Relaxed structures: Zr3Si3N8

One point defect at a time was put into Zr3Si3N8: N vacancy (next to 2 Si); Cu interstitial. The perfect cell has 28 atoms. Its lattice was held, and the atoms relaxed.

A neutral N vacancy (next to 2 Si) in Zr3Si3N8 (R3), 28-atom cell, spin-polarized, relaxed in PBEsol (VASP):
27
Lattice="4.593 -2.6518 4.4676 -4.593 -2.6518 4.4676 0 -5.3035 -4.4676" pbc="T T T"
N -0.109 -5.254 -0.522
Si -1.277 -6.606 -0.383
Si -0.538 -3.531 -0.392
Si 1.65 -5.64 -0.33
N 2.253 -6.911 0.689
N 0.315 -2.559 0.711
N -2.537 -6.485 0.787
Si -2.821 -3.101 1.844
Si 3.338 -3.888 1.857
N 0.093 -5.354 2.237
N 3.93 -5.457 2.482
N -1.847 -1.723 2.464
Zr 0.076 -3.393 2.626
Zr 1.614 -6.489 2.653
Zr -1.629 -6.296 2.691
N 0.193 -7.994 2.947
N -2.382 -4.336 2.946
N 2.11 -3.401 2.925
N -0.473 -2.795 4.619
N -1.877 -6.973 4.739
N 2.392 -5.975 4.669
Zr 2.961 -3.581 4.842
Zr -0.026 -8.743 4.912
Zr -2.884 -3.694 4.873
N 0.067 -5.358 6.061
Si -0.488 -3.665 6.163
N 0.051 -5.33 8.834
